Relaxed structures: MgSiAs2

In MgSiAs2, a fraction x of the Si atoms was replaced by Sn. Every composition used one cell of 8 atoms with 2 of these sites, and the atoms and the lattice relaxed.

MgSiAs2 (I-42d), relaxed in LDA (GPAW):
{"group": "I-42d", "cell": {"a": 5.872, "c": 10.572}, "sites": [["As", "8d", 0.2152, 0.75, 0.625], ["Mg", "4a", 0, 0, 0], ["Si", "4b", 0, 0, 0.5]]}

MgSiAs2 (I-42d), relaxed in HSE12 (VASP):
{"group": "I-42d", "cell": {"a": 5.896, "c": 10.654}, "sites": [["As", "8d", 0.2126, 0.75, 0.625], ["Mg", "4a", 0, 0, 0], ["Si", "4b", 0, 0, 0.5]]}

Mg2SnSiAs4 (I-4), relaxed in HSE06 (VASP):
{"group": "I-4", "cell": {"a": 5.988, "c": 11.333}, "sites": [["As", "8g", 0.23, 0.2311, 0.3833], ["Mg", "2a", 0, 0, 0], ["Mg", "2c", 0, 0.5, 0.25], ["Si", "2b", 0, 0, 0.5], ["Sn", "2d", 0, 0.5, 0.75]]}

Mg2SnSiAs4 (I-4), relaxed in LDA (GPAW):
{"group": "I-4", "cell": {"a": 5.936, "c": 11.21}, "sites": [["As", "8g", 0.2305, 0.2332, 0.3833], ["Mg", "2a", 0, 0, 0], ["Mg", "2c", 0, 0.5, 0.25], ["Si", "2b", 0, 0, 0.5], ["Sn", "2d", 0, 0.5, 0.75]]}

Mg2SnSiAs4 (I-4), relaxed in HSE12 (VASP):
{"group": "I-4", "cell": {"a": 5.973, "c": 11.297}, "sites": [["As", "8g", 0.2301, 0.2306, 0.3832], ["Mg", "2a", 0, 0, 0], ["Mg", "2c", 0, 0.5, 0.25], ["Si", "2b", 0, 0, 0.5], ["Sn", "2d", 0, 0.5, 0.75]]}

MgSnAs2 (I-42d), relaxed in HSE06 (VASP):
{"group": "I-42d", "cell": {"a": 6.086, "c": 11.908}, "sites": [["As", "8d", 0.2489, 0.75, 0.625], ["Mg", "4a", 0, 0, 0], ["Sn", "4b", 0, 0, 0.5]]}

MgSnAs2 (I-42d), relaxed in HSE12 (VASP):
{"group": "I-42d", "cell": {"a": 6.07, "c": 11.867}, "sites": [["As", "8d", 0.2483, 0.75, 0.625], ["Mg", "4a", 0, 0, 0], ["Sn", "4b", 0, 0, 0.5]]}
